Relaxed structures: KNiO6I

In KNiO6I, every K atom was replaced by Li or Rb. Each began in the structure of KNiO6I, and the atoms and the lattice relaxed within its symmetry.

KNiO6I (P312), relaxed in PBEsol (Quantum ESPRESSO):
{"group": "P312", "cell": {"a": 4.972, "c": 6.042}, "sites": [["I", "1f", "2/3", "1/3", 0.5], ["K", "1a", 0, 0, 0], ["Ni", "1d", "1/3", "2/3", 0.5], ["O", "6l", 0.0053, 0.3782, 0.6758]]}

KNiO6I (P312), relaxed in PBEsol+U (VASP):
{"group": "P312", "cell": {"a": 4.927, "c": 6.057}, "sites": [["I", "1f", "2/3", "1/3", 0.5], ["K", "1a", 0, 0, 0], ["Ni", "1d", "1/3", "2/3", 0.5], ["O", "6l", 0.008, 0.381, 0.6745]]}

KNiO6I (P312), relaxed in r2SCAN (VASP):
{"group": "P312", "cell": {"a": 4.956, "c": 6.062}, "sites": [["I", "1f", "2/3", "1/3", 0.5], ["K", "1a", 0, 0, 0], ["Ni", "1d", "1/3", "2/3", 0.5], ["O", "6l", 0.0015, 0.3765, 0.6738]]}

KNiO6I (P312), relaxed in LC-ωPBE (VASP):
{"group": "P312", "cell": {"a": 4.897, "c": 6.133}, "sites": [["I", "1f", "2/3", "1/3", 0.5], ["K", "1a", 0, 0, 0], ["Ni", "1d", "1/3", "2/3", 0.5], ["O", "6l", 0.0013, 0.3779, 0.6682]]}

KNiO6I (P312), relaxed in HSE06 (VASP):
{"group": "P312", "cell": {"a": 4.934, "c": 6.12}, "sites": [["I", "1f", "2/3", "1/3", 0.5], ["K", "1a", 0, 0, 0], ["Ni", "1d", "1/3", "2/3", 0.5], ["O", "6l", 0.0012, 0.3776, 0.6704]]}

KNiO6I (P312), relaxed in LDA+U (SIESTA):
{"group": "P312", "cell": {"a": 4.966, "c": 5.832}, "sites": [["I", "1f", "2/3", "1/3", 0.5], ["K", "1a", 0, 0, 0], ["Ni", "1d", "1/3", "2/3", 0.5], ["O", "6l", 0.016, 0.381, 0.6844]]}

LiNiO6I (P312), relaxed in PBEsol (Quantum ESPRESSO):
{"group": "P312", "cell": {"a": 4.913, "c": 4.723}, "sites": [["I", "1f", "2/3", "1/3", 0.5], ["Li", "1a", 0, 0, 0], ["Ni", "1d", "1/3", "2/3", 0.5], ["O", "6l", 0.006, 0.368, 0.7223]]}

LiNiO6I (P312), relaxed in PBEsol+U (VASP):
{"group": "P312", "cell": {"a": 4.866, "c": 4.728}, "sites": [["I", "1f", "2/3", "1/3", 0.5], ["Li", "1a", 0, 0, 0], ["Ni", "1d", "1/3", "2/3", 0.5], ["O", "6l", 0.0087, 0.3706, 0.721]]}

LiNiO6I (P312), relaxed in r2SCAN (VASP):
{"group": "P312", "cell": {"a": 4.893, "c": 4.678}, "sites": [["I", "1f", "2/3", "1/3", 0.5], ["Li", "1a", 0, 0, 0], ["Ni", "1d", "1/3", "2/3", 0.5], ["O", "6l", 0.0023, 0.3654, 0.7223]]}

LiNiO6I (P312), relaxed in LC-ωPBE (VASP):
{"group": "P312", "cell": {"a": 4.839, "c": 4.715}, "sites": [["I", "1f", "2/3", "1/3", 0.5], ["Li", "1a", 0, 0, 0], ["Ni", "1d", "1/3", "2/3", 0.5], ["O", "6l", 0.0019, 0.3675, 0.716]]}

LiNiO6I (P312), relaxed in HSE06 (VASP):
{"group": "P312", "cell": {"a": 4.872, "c": 4.757}, "sites": [["I", "1f", "2/3", "1/3", 0.5], ["Li", "1a", 0, 0, 0], ["Ni", "1d", "1/3", "2/3", 0.5], ["O", "6l", 0.0019, 0.3671, 0.7165]]}

LiNiO6I (P312), relaxed in LDA+U (SIESTA):
{"group": "P312", "cell": {"a": 4.916, "c": 4.505}, "sites": [["I", "1f", "2/3", "1/3", 0.5], ["Li", "1a", 0, 0, 0], ["Ni", "1d", "1/3", "2/3", 0.5], ["O", "6l", 0.0167, 0.3701, 0.7355]]}

RbNiO6I (P312), relaxed in PBEsol+U (VASP):
{"group": "P312", "cell": {"a": 4.934, "c": 6.395}, "sites": [["I", "1f", "2/3", "1/3", 0.5], ["Ni", "1d", "1/3", "2/3", 0.5], ["O", "6l", 0.0079, 0.3816, 0.6654], ["Rb", "1a", 0, 0, 0]]}

RbNiO6I (P312), relaxed in r2SCAN (VASP):
{"group": "P312", "cell": {"a": 4.962, "c": 6.44}, "sites": [["I", "1f", "2/3", "1/3", 0.5], ["Ni", "1d", "1/3", "2/3", 0.5], ["O", "6l", 0.0015, 0.3771, 0.6638], ["Rb", "1a", 0, 0, 0]]}

RbNiO6I (P312), relaxed in LC-ωPBE (VASP):
{"group": "P312", "cell": {"a": 4.902, "c": 6.484}, "sites": [["I", "1f", "2/3", "1/3", 0.5], ["Ni", "1d", "1/3", "2/3", 0.5], ["O", "6l", 0.0012, 0.3785, 0.6593], ["Rb", "1a", 0, 0, 0]]}

RbNiO6I (P312), relaxed in HSE06 (VASP):
{"group": "P312", "cell": {"a": 4.941, "c": 6.474}, "sites": [["I", "1f", "2/3", "1/3", 0.5], ["Ni", "1d", "1/3", "2/3", 0.5], ["O", "6l", 0.0011, 0.3781, 0.6612], ["Rb", "1a", 0, 0, 0]]}

RbNiO6I (P312), relaxed in LDA+U (SIESTA):
{"group": "P312", "cell": {"a": 4.971, "c": 6.178}, "sites": [["I", "1f", "2/3", "1/3", 0.5], ["Ni", "1d", "1/3", "2/3", 0.5], ["O", "6l", 0.016, 0.3816, 0.6743], ["Rb", "1a", 0, 0, 0]]}

RbNiO6I (P312), held on the lattice of KNiO6I, relaxed in PBEsol (Quantum ESPRESSO):
{"group": "P312", "cell": {"a": 4.972, "c": 6.042}, "sites": [["I", "1f", "2/3", "1/3", 0.5], ["Ni", "1d", "1/3", "2/3", 0.5], ["O", "6l", 0.0055, 0.3804, 0.6754], ["Rb", "1a", 0, 0, 0]]}

RbNiO6I (P312), held on the lattice of KNiO6I, relaxed in PBEsol+U (VASP):
{"group": "P312", "cell": {"a": 4.927, "c": 6.058}, "sites": [["I", "1f", "2/3", "1/3", 0.5], ["Ni", "1d", "1/3", "2/3", 0.5], ["O", "6l", 0.0082, 0.3832, 0.674], ["Rb", "1a", 0, 0, 0]]}

RbNiO6I (P312), held on the lattice of KNiO6I, relaxed in r2SCAN (VASP):
{"group": "P312", "cell": {"a": 4.956, "c": 6.061}, "sites": [["I", "1f", "2/3", "1/3", 0.5], ["Ni", "1d", "1/3", "2/3", 0.5], ["O", "6l", 0.0018, 0.3789, 0.6733], ["Rb", "1a", 0, 0, 0]]}

RbNiO6I (P312), held on the lattice of KNiO6I, relaxed in LC-ωPBE (VASP):
{"group": "P312", "cell": {"a": 4.897, "c": 6.133}, "sites": [["I", "1f", "2/3", "1/3", 0.5], ["Ni", "1d", "1/3", "2/3", 0.5], ["O", "6l", 0.0014, 0.3796, 0.6677], ["Rb", "1a", 0, 0, 0]]}

RbNiO6I (P312), held on the lattice of KNiO6I, relaxed in HSE06 (VASP):
{"group": "P312", "cell": {"a": 4.934, "c": 6.12}, "sites": [["I", "1f", "2/3", "1/3", 0.5], ["Ni", "1d", "1/3", "2/3", 0.5], ["O", "6l", 0.0014, 0.3793, 0.6698], ["Rb", "1a", 0, 0, 0]]}

RbNiO6I (P312), held on the lattice of KNiO6I, relaxed in LDA+U (SIESTA):
{"group": "P312", "cell": {"a": 4.966, "c": 5.832}, "sites": [["I", "1f", "2/3", "1/3", 0.5], ["Ni", "1d", "1/3", "2/3", 0.5], ["O", "6l", 0.016, 0.3843, 0.684], ["Rb", "1a", 0, 0, 0]]}
